Relaxed structures: NiSi

The outermost plane of Si on both faces of a (001) film of NiSi was replaced by Al or Ge. The film has 12 atoms in its cell. They relaxed, at the in-plane lattice that an earlier step gave it.

A (001) film of NiSi, about 8 Å thick, relaxed in PBE (VASP):
12
Lattice="5.1965 0 0 0 3.3412 0 0 0 20.5198" pbc="T T F"
Si 3.577 0.835 6.674
Ni 5.098 2.506 7.175
Ni 2.554 2.506 7.806
Si 0.96 0.835 8.333
Si 4.248 2.506 9.33
Ni 2.64 0.835 9.926
Ni 0.042 0.835 10.594
Si 1.65 2.506 11.19
Si 3.558 0.835 12.187
Ni 5.153 2.506 12.714
Ni 2.5 2.506 13.345
Si 0.979 0.835 13.846

A (001) film of NiSi, about 8 Å thick, with Al for the outermost Si, relaxed in PBE (VASP):
12
Lattice="5.1965 0 0 0 3.3412 0 0 0 20.1758" pbc="T T F"
Al 3.552 0.835 6.457
Ni 5.17 2.506 6.983
Ni 2.498 2.506 7.711
Si 0.96 0.835 8.15
Si 4.259 2.506 9.124
Ni 2.638 0.835 9.781
Ni 0.04 0.835 10.395
Si 1.661 2.506 11.052
Si 3.558 0.835 12.026
Ni 5.096 2.506 12.465
Ni 2.572 2.506 13.193
Al 0.953 0.835 13.718

A (001) film of NiSi, about 8 Å thick, with Ge for the outermost Si, relaxed in PBE (VASP):
12
Lattice="5.1965 0 0 0 3.3412 0 0 0 20.1758" pbc="T T F"
Ge 3.53 0.835 6.227
Ni 5.132 2.506 7.016
Ni 2.551 2.506 7.638
Si 0.974 0.835 8.155
Si 4.25 2.506 9.129
Ni 2.641 0.835 9.773
Ni 0.043 0.835 10.403
Si 1.652 2.506 11.047
Si 3.572 0.835 12.021
Ni 5.149 2.506 12.537
Ni 2.534 2.506 13.16
Ge 0.931 0.835 13.949
